Relaxed structures: CsTi5Se8

In CsTi5Se8, one Se atom in 16 (site 3 of 4) was replaced by As, Br or Bi. All runs used one cell of 28 atoms, in which the atoms and the lattice relaxed.

CsTi5Se8 (C2/m), relaxed in r2SCAN:
{"group": "C2/m", "cell": {"a": 19.129, "b": 3.652, "c": 9.253, "beta": 104.85}, "sites": [["Cs", "2a", 0, 0, 0], ["Se", "4i", 0.0734, 0, 0.6721], ["Se", "4i", 0.0902, 0.5, 0.3347], ["Se", "4i", 0.1651, 0.5, 0.9948], ["Se", "4i", 0.2448, 0.5, 0.6667], ["Ti", "2d", 0, 0.5, 0.5], ["Ti", "4i", 0.1598, 0, 0.508], ["Ti", "4i", 0.2066, 0, 0.8415]]}

CsTi5Se8 (C2/m), relaxed in PBEsol:
{"group": "C2/m", "cell": {"a": 18.647, "b": 3.553, "c": 9.186, "beta": 104.41}, "sites": [["Cs", "2a", 0, 0, 0], ["Se", "4i", 0.0746, 0, 0.6739], ["Se", "4i", 0.0901, 0.5, 0.3297], ["Se", "4i", 0.1616, 0.5, 0.9996], ["Se", "4i", 0.2463, 0.5, 0.6724], ["Ti", "2d", 0, 0.5, 0.5], ["Ti", "4i", 0.1617, 0, 0.5034], ["Ti", "4i", 0.2079, 0, 0.8489]]}

As substituting for Se (site 3 of 4) in CsTi5Se8 (C2/m), 1 in 16, relaxed in r2SCAN:
28
Lattice="0.0001 7.3141 0 2.3569 0 -8.9797 -9.5226 -1.8287 0.0056" pbc="T T T"
Cs 2.352 0.002 -8.974
Cs 2.348 3.655 -8.975
Se -0.815 1.828 -8.922
As -0.799 5.486 -8.931
Ti -1.941 -0.046 -7.591
Ti -1.94 3.703 -7.589
Se -6.227 0.002 -5.953
Se 0.168 -0.006 -6.019
Se -3.088 1.829 -5.992
Se -6.227 3.656 -5.953
Se 0.171 3.663 -6.018
Se -3.097 5.485 -5.999
Ti -1.89 -0.002 -4.543
Ti 1.169 1.825 -4.496
Ti -8.344 3.661 -4.479
Ti -1.888 3.659 -4.544
Ti -5.26 1.829 -4.413
Ti -5.27 5.486 -4.431
Se -4.064 -0.008 -2.967
Se -7.345 1.826 -2.959
Se -0.935 1.828 -3.008
Se -4.064 3.665 -2.966
Se -7.337 5.489 -2.96
Se -0.937 5.486 -3.008
Ti -5.218 1.829 -1.444
Ti -5.211 5.485 -1.385
Se -6.374 0.006 -0.052
Se -6.375 3.651 -0.052

As substituting for Se (site 3 of 4) in CsTi5Se8 (C2/m), 1 in 16, relaxed in PBEsol:
28
Lattice="0.0003 7.1229 -0.0001 2.2889 0.0002 -8.8975 -9.3159 -1.7811 -0.0123" pbc="T T T"
Cs 2.285 0.002 -8.892
Se -0.741 1.781 -8.893
Cs 2.283 3.56 -8.893
Ti -1.915 -0.032 -7.571
Ti -1.916 3.593 -7.57
Se -6.093 0.002 -5.959
Se 0.151 -0.007 -5.994
Se -3.044 1.78 -5.994
Se -6.097 3.56 -5.957
Se 0.151 3.569 -5.994
Se -3.052 5.342 -5.997
Ti -1.878 -0.005 -4.481
Ti 1.138 1.78 -4.455
Ti -1.879 3.566 -4.481
Ti -5.138 1.781 -4.419
Ti -5.14 5.342 -4.428
Ti 1.14 5.343 -4.441
Se -3.969 -0.005 -2.906
Se -7.183 1.777 -2.919
Se -0.929 1.78 -2.944
Se -3.969 3.567 -2.906
Se -7.179 5.346 -2.921
Se -0.938 5.342 -2.935
Ti -5.105 1.781 -1.371
Ti -5.102 5.342 -1.348
Se -6.302 0.004 -0.016
Se -6.303 3.557 -0.017
As -3.022 5.342 -0.011

Br substituting for Se (site 3 of 4) in CsTi5Se8 (C2/m), 1 in 16, relaxed in r2SCAN:
28
Lattice="0.0009 7.325 0.0005 2.3831 -0.0003 -8.9819 -9.5854 -1.8325 0.017" pbc="T T T"
Cs -7.141 1.828 -8.956
Cs -7.148 5.494 -8.955
Br -0.826 5.492 -8.91
Ti -1.963 0.23 -7.469
Ti -1.972 3.428 -7.475
Se -6.282 0.007 -5.952
Se 0.195 0.003 -6.035
Se 0.185 3.656 -6.045
Se -3.042 5.494 -6.022
Se -3.159 1.829 -5.915
Se -6.286 3.656 -5.948
Ti -1.844 -0.032 -4.54
Ti 1.189 1.859 -4.488
Ti -1.849 3.691 -4.538
Ti 1.144 5.467 -4.505
Ti -5.42 1.836 -4.391
Ti -5.344 5.492 -4.412
Se -4.099 0.008 -3
Se -0.93 1.831 -3.023
Se -4.097 3.655 -3.001
Se -7.422 5.489 -2.96
Se -0.936 5.491 -2.975
Se -7.415 1.834 -2.908
Ti -5.303 5.493 -1.577
Ti -5.237 1.831 -1.391
Se -6.35 -0.019 -0.05
Se -6.353 3.68 -0.051
Se -3.113 1.831 -0.008

Br substituting for Se (site 3 of 4) in CsTi5Se8 (C2/m), 1 in 16, relaxed in PBEsol:
28
Lattice="0.0005 7.1192 0.0002 2.2968 -0.0001 -8.8794 -9.366 -1.7805 -0.017" pbc="T T T"
Cs -7.022 1.776 -8.891
Cs -7.024 5.343 -8.893
Br -0.766 5.339 -8.851
Ti -1.96 0.176 -7.489
Ti -1.962 3.383 -7.491
Se -6.149 0.003 -5.975
Se 0.166 0.011 -6.005
Se 0.161 3.547 -6.007
Se -6.151 3.558 -5.979
Se -3.024 5.338 -5.99
Se -3.093 1.78 -5.904
Ti -1.821 -0.039 -4.473
Ti -1.819 3.596 -4.471
Ti 1.127 5.333 -4.453
Ti -5.305 1.782 -4.399
Ti 1.143 1.786 -4.432
Ti -5.228 5.338 -4.426
Se -4.012 0.007 -2.957
Se -4.011 3.552 -2.959
Se -7.249 1.784 -2.875
Se -0.931 1.779 -2.934
Se -7.243 5.332 -2.912
Se -0.92 5.339 -2.893
Ti -5.168 5.339 -1.449
Ti -5.111 1.78 -1.341
Se -2.981 1.78 -0.06
Se -6.304 -0.011 -0.019
Se -6.305 3.57 -0.02

Bi substituting for Se (site 3 of 4) in CsTi5Se8 (C2/m), 1 in 16, relaxed in r2SCAN:
28
Lattice="0 7.3529 0.0002 2.3916 -0.0002 -8.9959 -9.6288 -1.8382 0.0147" pbc="T T T"
Cs -7.085 -1.802 -8.957
Cs -7.087 1.8 -8.96
Se -0.836 1.839 -8.935
Ti -2.007 0.056 -7.533
Ti -2.012 3.621 -7.532
Se 0.147 -0.013 -6.027
Se -3.145 1.838 -5.953
Se 0.148 3.69 -6.028
Se -3.126 5.515 -5.99
Se -6.322 0.003 -5.939
Se -6.322 3.674 -5.945
Ti -1.902 -0.015 -4.54
Ti 1.158 1.838 -4.505
Ti -1.901 3.69 -4.539
Ti 1.157 5.514 -4.503
Ti -5.366 1.841 -4.404
Ti -5.356 5.512 -4.429
Se -4.131 -0.008 -2.983
Se -7.443 1.835 -2.961
Se -0.951 1.837 -3.012
Se -4.13 3.685 -2.981
Se -7.452 5.518 -2.984
Se -0.945 5.515 -3.008
Ti -5.285 1.842 -1.465
Ti -5.336 5.51 -1.461
Se -6.409 0.002 -0.062
Se -6.422 3.673 -0.059
Bi -2.963 5.514 -0.04

Bi substituting for Se (site 3 of 4) in CsTi5Se8 (C2/m), 1 in 16, relaxed in PBEsol:
28
Lattice="-0.0001 7.1573 0.0003 2.3262 -0.0004 -8.8833 -9.4447 -1.7892 -0.0065" pbc="T T T"
Cs -6.973 -1.75 -8.867
Cs -6.975 1.748 -8.868
Se -0.765 1.791 -8.877
Ti -1.997 0.071 -7.486
Ti -2.006 3.508 -7.486
Se 0.137 -0.018 -6
Se 0.134 3.597 -6.004
Se -6.204 0.002 -5.938
Se -3.113 1.788 -5.911
Se -6.207 3.578 -5.945
Se -3.084 5.368 -5.949
Ti -1.857 -0.024 -4.464
Ti 1.129 1.794 -4.454
Ti -1.86 3.601 -4.465
Ti -5.295 1.793 -4.393
Ti -5.264 5.365 -4.41
Ti 1.13 5.363 -4.45
Se -4.044 -0.006 -2.93
Se -7.309 1.784 -2.901
Se -0.944 1.789 -2.928
Se -4.042 3.585 -2.928
Se -7.318 5.373 -2.929
Se -0.936 5.367 -2.912
Ti -5.177 1.794 -1.393
Ti -5.243 5.363 -1.415
Bi -2.857 5.367 -0.096
Se -6.353 0.002 -0.028
Se -6.369 3.576 -0.026
